Relaxed structures: Si3Ge2Sn

Films of Si3Ge2Sn with (11-20) faces were cut to different thicknesses. Hydrogen caps every broken bond. Indices refer to the conventional cell of the ordered crystal (P3m1). The in-plane lattice was held at the bulk's, and all atoms relaxed.

The (11-20) surface of Si3Ge2Sn (P3m1), 4.0 Å film, hydrogen-capped, relaxed in r2SCAN (VASP):
24
Lattice="9.889 0 0 0 6.9826 0 0 0 17.8121" pbc="T T F"
H 4.658 6.766 6.462
H 7.733 0.452 6.745
H 4.61 2.682 6.674
H 8.007 4.055 6.698
H 1.006 5.217 6.68
H 1.212 1.821 6.759
Si 5.101 3.468 7.842
Sn 4.168 5.86 7.837
Si 7.435 3.429 7.924
Si 0.732 1.139 7.995
Ge 8.234 1.172 8.01
Ge 1.546 5.876 7.961
Si 0.732 4.63 9.817
Ge 8.234 4.664 9.802
Ge 1.546 2.385 9.851
Si 7.435 6.92 9.888
Sn 4.168 2.369 9.975
Si 5.101 6.959 9.971
H 8.007 0.564 11.115
H 1.006 1.726 11.132
H 7.733 3.944 11.067
H 1.212 5.313 11.053
H 4.61 6.173 11.138
H 4.658 3.275 11.35

The (11-20) surface of Si3Ge2Sn (P3m1), 4.0 Å film, hydrogen-capped, relaxed in PBEsol (GPAW):
24
Lattice="9.8798 0 0 0 6.9846 0 0 0 17.8121" pbc="T T F"
H 4.667 6.775 6.467
H 7.708 0.439 6.721
H 1.225 1.831 6.744
H 4.593 2.678 6.661
H 8.006 4.076 6.685
H 1.004 5.198 6.657
Si 5.089 3.472 7.842
Sn 4.166 5.863 7.842
Si 7.425 3.436 7.922
Si 0.735 1.138 7.99
Ge 8.222 1.174 8.002
Ge 1.551 5.872 7.956
Si 0.735 4.63 9.822
Ge 8.222 4.666 9.81
Ge 1.551 2.38 9.856
Si 7.425 6.928 9.89
Sn 4.166 2.37 9.97
Si 5.089 6.964 9.97
H 8.006 0.584 11.127
H 7.708 3.931 11.091
H 1.225 5.324 11.068
H 1.004 1.705 11.155
H 4.593 6.17 11.151
H 4.667 3.283 11.345

The (11-20) surface of Si3Ge2Sn (P3m1), 6.0 Å film, hydrogen-capped, relaxed in r2SCAN (VASP):
30
Lattice="9.889 0 0 0 6.9826 0 0 0 19.8263" pbc="T T F"
H 4.571 6.772 6.413
H 4.701 2.662 6.606
H 7.737 0.495 6.734
H 0.927 5.196 6.736
H 1.235 1.795 6.77
H 8.075 4.099 6.773
Si 5.127 3.471 7.784
Sn 4.133 5.833 7.787
Si 0.739 1.142 8.016
Ge 8.24 1.182 8.018
Si 7.459 3.456 7.971
Ge 1.51 5.853 8.002
Ge 1.544 2.358 9.913
Sn 4.189 2.361 9.913
Si 0.732 4.637 9.913
Ge 8.21 4.655 9.913
Si 5.078 6.938 9.913
Si 7.419 6.95 9.913
Si 0.739 1.142 11.81
Ge 8.24 1.182 11.808
Ge 1.51 5.853 11.824
Si 7.459 3.456 11.856
Si 5.127 3.471 12.042
Sn 4.133 5.833 12.04
H 7.737 0.495 13.092
H 1.235 1.795 13.056
H 8.075 4.099 13.053
H 0.927 5.196 13.09
H 4.701 2.662 13.22
H 4.571 6.772 13.413

The (11-20) surface of Si3Ge2Sn (P3m1), 6.0 Å film, hydrogen-capped, relaxed in PBEsol (GPAW):
30
Lattice="9.8798 0 0 0 6.9846 0 0 0 19.8263" pbc="T T F"
H 4.578 6.785 6.418
H 4.679 2.657 6.599
H 7.712 0.482 6.711
H 0.923 5.175 6.714
H 1.246 1.801 6.753
H 8.076 4.117 6.757
Si 5.117 3.477 7.788
Sn 4.13 5.838 7.791
Si 0.742 1.138 8.012
Ge 8.228 1.183 8.012
Si 7.451 3.462 7.966
Ge 1.516 5.848 7.998
Ge 1.552 2.354 9.913
Sn 4.191 2.366 9.913
Si 0.737 4.634 9.913
Ge 8.201 4.66 9.913
Si 5.067 6.943 9.913
Si 7.409 6.956 9.913
Si 0.742 1.138 11.815
Ge 8.228 1.183 11.815
Ge 1.516 5.848 11.829
Si 7.451 3.462 11.86
Si 5.117 3.477 12.039
Sn 4.13 5.838 12.035
H 7.712 0.482 13.115
H 1.246 1.801 13.074
H 8.076 4.117 13.069
H 0.923 5.175 13.112
H 4.679 2.657 13.227
H 4.578 6.785 13.408

The (11-20) surface of Si3Ge2Sn (P3m1), 8.1 Å film, hydrogen-capped, relaxed in r2SCAN (VASP):
36
Lattice="9.889 0 0 0 6.9826 0 0 0 21.8404" pbc="T T F"
H 4.525 6.765 6.352
H 4.747 2.662 6.561
H 7.72 0.494 6.767
H 1.255 1.798 6.802
H 8.098 4.105 6.796
H 0.904 5.19 6.767
Sn 4.131 5.829 7.742
Si 5.135 3.475 7.75
Si 0.737 1.137 8.036
Ge 8.244 1.19 8.038
Si 7.466 3.465 7.988
Ge 1.51 5.848 8.022
Ge 1.523 2.345 9.947
Sn 4.169 2.353 9.864
Si 0.74 4.644 9.948
Ge 8.212 4.656 9.944
Si 5.091 6.95 9.853
Si 7.429 6.963 9.939
Si 0.74 1.153 11.892
Ge 8.212 1.165 11.897
Si 7.429 3.472 11.902
Ge 1.523 5.836 11.894
Si 5.091 3.459 11.987
Sn 4.169 5.844 11.977
Ge 1.51 2.356 13.818
Si 0.737 4.628 13.804
Ge 8.244 4.681 13.803
Si 7.466 6.956 13.853
Sn 4.131 2.338 14.099
Si 5.135 6.966 14.09
H 8.098 0.614 15.044
H 1.255 5.29 15.038
H 0.904 1.699 15.074
H 7.72 3.985 15.074
H 4.747 6.153 15.279
H 4.525 3.274 15.488

The (11-20) surface of Si3Ge2Sn (P3m1), 8.1 Å film, hydrogen-capped, relaxed in PBEsol (GPAW):
36
Lattice="9.8798 0 0 0 6.9846 0 0 0 21.8404" pbc="T T F"
H 4.534 6.78 6.361
H 4.727 2.656 6.553
H 7.692 0.482 6.74
H 0.898 5.169 6.744
H 1.267 1.805 6.784
H 8.1 4.124 6.783
Sn 4.128 5.832 7.748
Si 5.125 3.479 7.754
Si 0.74 1.134 8.029
Ge 8.232 1.19 8.028
Si 7.458 3.471 7.984
Ge 1.515 5.842 8.016
Ge 1.53 2.342 9.945
Sn 4.168 2.356 9.863
Si 0.743 4.642 9.949
Ge 8.203 4.662 9.946
Si 5.08 6.953 9.856
Si 7.419 6.969 9.937
Si 0.743 1.15 11.892
Ge 8.203 1.17 11.895
Si 7.419 3.477 11.903
Ge 1.53 5.835 11.895
Si 5.08 3.461 11.985
Sn 4.168 5.848 11.977
Ge 1.515 2.35 13.824
Si 0.74 4.626 13.811
Ge 8.232 4.683 13.813
Si 7.458 6.963 13.856
Sn 4.128 2.34 14.092
Si 5.125 6.972 14.087
H 8.1 0.632 15.058
H 0.898 1.677 15.097
H 7.692 3.974 15.101
H 1.267 5.298 15.057
H 4.727 6.148 15.287
H 4.534 3.288 15.48
